Crystal record: Zr3Fe8Al (R3m)

The starting structure is Materials Project mp-1215720.

Method
VASP relaxed the atoms and the lattice in PBE, with PBE PAW potentials (Al, Fe_pv, Zr_sv), a 520 eV cutoff, Gaussian smearing of 0.1 eV and 6×6×6 k-points along the computed cell's own vectors. The spins are collinear and spin–orbit coupling is left out, so no moment has an orbital part. An atom's moment is the part within a sphere round it, so the atoms' moments needn't add up to the cell's. In a test, such moments on V to Ni lay typically 0.2 to 0.4 μB from measured ordered moments. In a test, a search of spin orders like the one below ended with antiparallel spins for three in four known antiferromagnets, and with parallel ones for seven in eight ferromagnets.

Computing times, on virtual CPUs of a shared Intel Xeon server
Method | k-points | Work | Runs | Total CPU time
PBE (VASP) | 6×6×6 | 1 cell of 12 atoms, relaxed | 5 | 8.8 h
A total includes any relaxation, mostly from another method's geometry, and further runs for band edges, spin states, other properties or references, whose cells and meshes can differ.

The PBE formation energy is against the pure elements, each relaxed by the same method, and has no fitted corrections. In a test on known compounds, such values lay typically 0.05 eV per atom from measured enthalpies, and over 0.18 in one case of ten. It doesn't show whether the crystal is stable against other compounds.

Structure
The crystal is trigonal, R3m (No. 160, hexagonal axes), with a = 4.906 Å, c = 24.027 Å. These and the sites are of the conventional cell, and the computed one has 12 atoms.

Element | Site | Position | Spin moment in PBE (μB)
Al | 3a | 0, 0, 0.1264 | −0.03
Fe | 9b | 0.5002, 0.0003, 0.0634 | 1.77
Fe | 9b | 0.3315, 0.1657, 0.2279 | 1.86
Fe | 3a | 0, 0, 0.8122 | 1.74
Fe | 3a | 0, 0, 0.3123 | 1.91
Zr | 3a | 0, 0, 0.6243 | −0.41
Zr | 3a | 0, 0, 0.0039 | −0.39
Zr | 3a | 0, 0, 0.4971 | −0.41

Results
Property | Method and value
Net spin moment of the 12-atom cell | PBE gives 12.36 μB
Formation energy | PBE gives −0.302 eV/atom
Volume | PBE gives 13.91 Å³ per atom

In PBE the state given has antiparallel spins that don't cancel, and no gap or one of under 0.1 eV. Its spins started with sizes of 3 μB on Fe. The crystal was first relaxed from a start with parallel spins, and two other patterns of signs were then tried at that geometry. The first state is the one given. The nearest other had antiparallel spins that cancel, and lay 43 meV per atom of Fe above it. An order that wasn't tried may lie lower. The relaxation kept the symmetry of the atoms and their starting spins. Any distortions of under 0.02 Å were then averaged out.